Relaxed structures: In5Cl9

Biaxial strain was applied to In5Cl9 in the (0001) plane. Positive strain is tensile. The atoms and the rest of the lattice relaxed, so that the only stress is the imposed one.

In5Cl9 (R-3c), unstable to distortion according to a learned potential, relaxed in PBEsol (VASP):
{"group": "R-3c", "cell": {"a": 12.236, "c": 17.411}, "sites": [["Cl", "18e", 0, 0.1581, 0.25], ["Cl", "36f", 0.0132, 0.1859, 0.9128], ["In", "12c", 0, 0, 0.1462], ["In", "18e", 0, 0.3095, 0.75]]}

In5Cl9 (R-3c), -2.4% biaxial strain in the (0001) plane, relaxed in PBEsol (VASP):
{"group": "R-3c", "cell": {"a": 11.944, "c": 17.687}, "sites": [["Cl", "18e", 0, 0.161, 0.25], ["Cl", "36f", 0.0109, 0.1863, 0.9124], ["In", "12c", 0, 0, 0.1487], ["In", "18e", 0, 0.3212, 0.75]]}

In5Cl9 (R-3c), -1.2% biaxial strain in the (0001) plane, relaxed in PBEsol (VASP):
{"group": "R-3c", "cell": {"a": 12.091, "c": 17.539}, "sites": [["Cl", "18e", 0, 0.1595, 0.25], ["Cl", "36f", 0.0122, 0.1864, 0.9124], ["In", "12c", 0, 0, 0.1473], ["In", "18e", 0, 0.3148, 0.75]]}

In5Cl9 (R-3c), +1.2% biaxial strain in the (0001) plane, relaxed in PBEsol (VASP):
{"group": "R-3c", "cell": {"a": 12.385, "c": 17.324}, "sites": [["Cl", "18e", 0, 0.1565, 0.25], ["Cl", "36f", 0.0141, 0.1851, 0.9129], ["In", "12c", 0, 0, 0.1452], ["In", "18e", 0, 0.3032, 0.75]]}

In5Cl9 (R-3c), +2.4% biaxial strain in the (0001) plane, relaxed in PBEsol (VASP):
{"group": "R-3c", "cell": {"a": 12.532, "c": 17.256}, "sites": [["Cl", "18e", 0, 0.1551, 0.25], ["Cl", "36f", 0.0148, 0.1841, 0.9129], ["In", "12c", 0, 0, 0.1446], ["In", "18e", 0, 0.2988, 0.75]]}

In5Cl9 (R-3c), +2.4% biaxial strain in the (0001) plane, other dimensions held, relaxed in PBEsol (VASP):
{"group": "R-3c", "cell": {"a": 12.532, "c": 17.399}, "sites": [["Cl", "18e", 0, 0.1549, 0.25], ["Cl", "36f", 0.0149, 0.184, 0.912], ["In", "12c", 0, 0, 0.1452], ["In", "18e", 0, 0.2976, 0.75]]}
